Relaxed structures: SiGe

In SiGe, a fraction x of the Si atoms was replaced by Ta. Every composition used one cell of 8 atoms with 4 of these sites, and the atoms and the lattice relaxed.

SiGe (F-43m), relaxed in BEEF-vdW (VASP):
{"group": "F-43m", "cell": {"a": 5.609}, "sites": [["Ge", "4a", 0, 0, 0], ["Si", "4c", 0.25, 0.25, 0.25]]}

SiGe (F-43m), relaxed in vdW-DF (SIESTA):
{"group": "F-43m", "cell": {"a": 5.723}, "sites": [["Ge", "4a", 0, 0, 0], ["Si", "4c", 0.25, 0.25, 0.25]]}

TaSi3Ge4 (P-43m), relaxed in r2SCAN (VASP):
{"group": "P-43m", "cell": {"a": 5.655}, "sites": [["Ge", "4e", 0.2567, 0.2567, 0.7433], ["Si", "3c", 0, 0.5, 0.5], ["Ta", "1a", 0, 0, 0]]}

TaSi3Ge4 (P-43m), relaxed in BEEF-vdW (VASP):
{"group": "P-43m", "cell": {"a": 5.727}, "sites": [["Ge", "4e", 0.2561, 0.2561, 0.7439], ["Si", "3c", 0, 0.5, 0.5], ["Ta", "1a", 0, 0, 0]]}

TaSi3Ge4 (P-43m), relaxed in vdW-DF (SIESTA):
{"group": "P-43m", "cell": {"a": 5.821}, "sites": [["Ge", "4e", 0.2542, 0.2542, 0.7458], ["Si", "3c", 0, 0.5, 0.5], ["Ta", "1a", 0, 0, 0]]}

TaSiGe2 (P-4m2), relaxed in r2SCAN (VASP):
{"group": "P-4m2", "cell": {"a": 3.921, "c": 6.068}, "sites": [["Ge", "2g", 0, 0.5, 0.2331], ["Si", "1a", 0, 0, 0], ["Ta", "1c", 0.5, 0.5, 0.5]]}

TaSiGe2 (P-4m2), relaxed in BEEF-vdW (VASP):
{"group": "P-4m2", "cell": {"a": 3.972, "c": 6.133}, "sites": [["Ge", "2g", 0, 0.5, 0.2341], ["Si", "1a", 0, 0, 0], ["Ta", "1c", 0.5, 0.5, 0.5]]}

TaSiGe2 (P-4m2), relaxed in vdW-DF (SIESTA):
{"group": "P-4m2", "cell": {"a": 4.068, "c": 6.127}, "sites": [["Ge", "2g", 0, 0.5, 0.2402], ["Si", "1a", 0, 0, 0], ["Ta", "1c", 0.5, 0.5, 0.5]]}

Ta3SiGe4 (P-43m), unstable to distortion according to a learned potential, relaxed in r2SCAN (VASP):
{"group": "P-43m", "cell": {"a": 5.779}, "sites": [["Ge", "4e", 0.2591, 0.2591, 0.2591], ["Si", "1b", 0.5, 0.5, 0.5], ["Ta", "3d", 0, 0, 0.5]]}

Ta3SiGe4 (P-43m), unstable to distortion according to a learned potential, relaxed in PBEsol (GPAW):
{"group": "P-43m", "cell": {"a": 5.759}, "sites": [["Ge", "4e", 0.2587, 0.2587, 0.2587], ["Si", "1b", 0.5, 0.5, 0.5], ["Ta", "3d", 0, 0, 0.5]]}

Ta3SiGe4 (P-43m), unstable to distortion according to a learned potential, relaxed in BEEF-vdW (VASP):
{"group": "P-43m", "cell": {"a": 5.844}, "sites": [["Ge", "4e", 0.2585, 0.2585, 0.2585], ["Si", "1b", 0.5, 0.5, 0.5], ["Ta", "3d", 0, 0, 0.5]]}

Ta3SiGe4 (P-43m), unstable to distortion according to a learned potential, relaxed in vdW-DF (SIESTA):
{"group": "P-43m", "cell": {"a": 5.907}, "sites": [["Ge", "4e", 0.2553, 0.2553, 0.2553], ["Si", "1b", 0.5, 0.5, 0.5], ["Ta", "3d", 0, 0, 0.5]]}

TaGe (F-43m), relaxed in r2SCAN (VASP):
{"group": "F-43m", "cell": {"a": 5.813}, "sites": [["Ge", "4a", 0, 0, 0], ["Ta", "4c", 0.25, 0.25, 0.25]]}

TaGe (F-43m), relaxed in BEEF-vdW (VASP):
{"group": "F-43m", "cell": {"a": 5.873}, "sites": [["Ge", "4a", 0, 0, 0], ["Ta", "4c", 0.25, 0.25, 0.25]]}

TaGe (F-43m), relaxed in vdW-DF (SIESTA):
{"group": "F-43m", "cell": {"a": 5.915}, "sites": [["Ge", "4a", 0, 0, 0], ["Ta", "4c", 0.25, 0.25, 0.25]]}
